Tetragonal TiZrC2 from first principles

This crystal was built from HfZrC2 (P4/nmm; itself made from HfC by substitution) by replacing Hf by Ti.

How was it computed?
VASP relaxed the cell in PBEsol, with PBE PAW potentials (C, Ti_sv, Zr_sv), a 520 eV cutoff, Gaussian smearing of 0.1 eV. A copy was also relaxed with the machine-learned potential SevenNet-l3i5.

Computing times, on virtual CPUs of a shared server
Method | k-points | One run
PBEsol (VASP) | 11×11×4 | 2.1 min on 1 CPU
r2SCAN (VASP) | 11×11×4 | 6.2 min on 1 CPU
SevenNet-l3i5 | n/a | under 1 s on 1 CPU
One run is the wall time to compute the 8-atom cell from scratch, at fixed geometry with those k-points, plus any analysis of its bands, orbitals and charges, which differs between methods.

The density of states is a broadened average over interpolated bands, and can be 20% or more from the value at the Fermi level itself. In a related crystal, the density of states at E_F still moved on a denser k-mesh. The formation energy's elemental references include diamond-cubic C.

What does the calculation predict?
Formation energy (eV/atom): PBEsol gives −0.847, SevenNet-l3i5 gives −0.804
Volume per atom (Å³): PBEsol gives 11.44, SevenNet-l3i5 gives 11.73
Bulk modulus (GPa): SevenNet-l3i5 gives 217
Density of states at E_F (states/eV per atom): PBEsol gives 0.15

It has no band gap in PBEsol, and the states at the Fermi level are mainly C p and Ti d.

What is known of its stability?
At 0 K, SevenNet-l3i5 finds no imaginary vibration in a supercell of 32 atoms.

Where are the atoms?
The crystal is tetragonal (P4/nmm). Its primitive cell in fractional coordinates:
a, b, c = 3.196, 3.196, 8.958 Å; α, β, γ = 90°, 90°, 90°
C 0.5 0 0.385
C 0 0.5 0.1345
C 0.5 0 0.8655
C 0 0.5 0.615
Zr 0.5 0 0.1327
Zr 0 0.5 0.8673
Ti 0.5 0 0.6173
Ti 0 0.5 0.3827